Relaxed structures: ZrMoN2

In ZrMoN2, every Mo atom was replaced by Ti or Hf. Each began in the structure of ZrMoN2, and the atoms and the lattice relaxed within its symmetry.

ZrMoN2 (P-6m2), relaxed in PBE (CP2K):
{"group": "P-6m2", "cell": {"a": 3.015, "c": 5.665}, "sites": [["Mo", "1c", "1/3", "2/3", 0], ["N", "2g", 0, 0, 0.2281], ["Zr", "1f", "2/3", "1/3", 0.5]]}

ZrTiN2 (P-6m2), held on the lattice of ZrMoN2, relaxed in PBEsol (our DFT code):
{"group": "P-6m2", "cell": {"a": 2.977, "c": 5.574}, "sites": [["N", "2g", 0, 0, 0.2347], ["Ti", "1c", "1/3", "2/3", 0], ["Zr", "1f", "2/3", "1/3", 0.5]]}

ZrTiN2 (P-6m2), held on the lattice of ZrMoN2, relaxed in LDA (Quantum ESPRESSO):
{"group": "P-6m2", "cell": {"a": 2.962, "c": 5.538}, "sites": [["N", "2g", 0, 0, 0.2342], ["Ti", "1c", "1/3", "2/3", 0], ["Zr", "1f", "2/3", "1/3", 0.5]]}

ZrTiN2 (P-6m2), held on the lattice of ZrMoN2, relaxed in r2SCAN (our DFT code):
{"group": "P-6m2", "cell": {"a": 2.98, "c": 5.695}, "sites": [["N", "2g", 0, 0, 0.2332], ["Ti", "1c", "1/3", "2/3", 0], ["Zr", "1f", "2/3", "1/3", 0.5]]}
